Relaxed structures: MnGeO3

A uniaxial stress strained MnGeO3 along [0001]. Positive strain is tensile. Indices refer to the conventional cell of the ordered crystal (R-3). The atoms and the rest of the lattice relaxed, so that the only stress is the imposed one.

MnGeO3 (R-3), -2% uniaxial strain along [0001], spin-polarized, relaxed in PBEsol (GPAW):
{"group": "R-3", "cell": {"a": 5.047, "c": 14.091}, "sites": [["Ge", "6c", 0, 0, 0.1567], ["Mn", "6c", 0, 0, 0.3644], ["O", "18f", 0.0141, 0.6333, 0.4243]]}

MnGeO3 (R-3), -1% uniaxial strain along [0001], spin-polarized, relaxed in PBEsol (GPAW):
{"group": "R-3", "cell": {"a": 5.034, "c": 14.235}, "sites": [["Ge", "6c", 0, 0, 0.1571], ["Mn", "6c", 0, 0, 0.3636], ["O", "18f", 0.0139, 0.6337, 0.4247]]}

MnGeO3 (R-3), +1% uniaxial strain along [0001], spin-polarized, relaxed in PBEsol (GPAW):
{"group": "R-3", "cell": {"a": 5.008, "c": 14.522}, "sites": [["Ge", "6c", 0, 0, 0.1577], ["Mn", "6c", 0, 0, 0.3625], ["O", "18f", 0.0135, 0.6345, 0.4255]]}

MnGeO3 (R-3), +2% uniaxial strain along [0001], spin-polarized, relaxed in PBEsol (GPAW):
{"group": "R-3", "cell": {"a": 4.996, "c": 14.666}, "sites": [["Ge", "6c", 0, 0, 0.1581], ["Mn", "6c", 0, 0, 0.3621], ["O", "18f", 0.0133, 0.3784, 0.426]]}

MnGeO3 (R-3), +2% uniaxial strain along [0001], other dimensions held, spin-polarized, relaxed in PBEsol (GPAW):
{"group": "R-3", "cell": {"a": 5.021, "c": 14.666}, "sites": [["Ge", "6c", 0, 0, 0.1581], ["Mn", "6c", 0, 0, 0.3627], ["O", "18f", 0.0134, 0.3789, 0.426]]}
